IrCo2 (P-6m2)

The starting structure is that of Co (P6_3/mmc), with 1/3 of the Co replaced by Ir in one ordered arrangement.

The DFT code relaxed the cell in PBEsol, with the DFT code's soft PAW datasets, plane waves to 420 eV, Gaussian smearing of 0.1 eV. That geometry also served for the hybrid HSE06. A copy was also relaxed with the machine-learned potential SevenNet-l3i5 and r2SCAN.

Computing times, on virtual CPUs of a shared AMD EPYC server
Method | k-points | One run
PBEsol | 18×18×3 | 72 s on 1 CPU
r2SCAN | 18×18×3 | 66 s on 1 CPU
HSE06 | 17×17×3 | 85 s on 16 CPUs
HISS | 17×17×3 | 61 s on 16 CPUs
SevenNet-l3i5 | n/a | under 1 s on 1 CPU
PBEsol+DMFT (w2dynamics) | 14×14×4 | not given
One run is the wall time to compute the 6-atom cell from scratch, at fixed geometry with those k-points, plus any analysis of its bands, orbitals and charges, which differs between methods. DMFT's k-points and times are for primitive cells, which can have fewer atoms, and one run covers its bands and all the iterations of its loop.

HSE06 tends to make a metal's bands too wide and its moments too large, so a GGA is often nearer to measurement. The density of states is a broadened average over interpolated bands, and can be 20% or more from the value at the Fermi level itself. Bulk IrCo2 was computed with parallel spins. At its relaxed geometry under PBEsol, the lower of two antiparallel starts ends about 30 meV per magnetic atom lower, so the moment, gap and stability given are not the ground state's. A review of the runs doubts the spin moment per atom from HSE06 and HISS, as the run may have ended in a false, metastable or unconverged electronic or spin state.

The crystal is hexagonal (P-6m2). Its primitive cell in fractional coordinates:
a, b, c = 2.607, 2.607, 12.123 Å; α, β, γ = 90°, 90°, 120°
Co 0.3333 0.6667 0
Co 0.3333 0.6667 0.3425
Co 0.6667 0.3333 0.5
Co 0.3333 0.6667 0.6575
Ir 0.6667 0.3333 0.1703
Ir 0.6667 0.3333 0.8297

Property | PBEsol | HSE06 | SevenNet-l3i5 | r2SCAN
Formation energy (eV/atom) | 0.073 | n/a | 0.045 | n/a
Spin moment per atom (μB) | 1.07 | 1.55 | n/a | 1.44
Volume per atom (Å³) | 11.89 | n/a | 12.34 | n/a
Bulk modulus (GPa) | 261 | n/a | 229 | n/a
Density of states at E_F (states/eV per atom) | 1.32 | 0.38 | n/a | 0.81
Shear modulus (GPa) | 136 | n/a | 88 | n/a

It has no band gap in PBEsol, and the states at the Fermi level are mainly Co d and Ir d. It has none in HSE06 or HISS either. Dynamical mean-field theory (PBEsol+DMFT in w2dynamics; U = 7.3 eV and J = 0.88 eV on Co d) describes the paramagnet at 600 K. Such results depend on U and J. The paramagnet is a Fermi liquid. It has a mass enhancement of 2.0 and unscreened d moments of up to 0.8 μB.

At 0 K, PBEsol finds no imaginary vibration at the zone centre. In PBEsol it is unstable against its elements.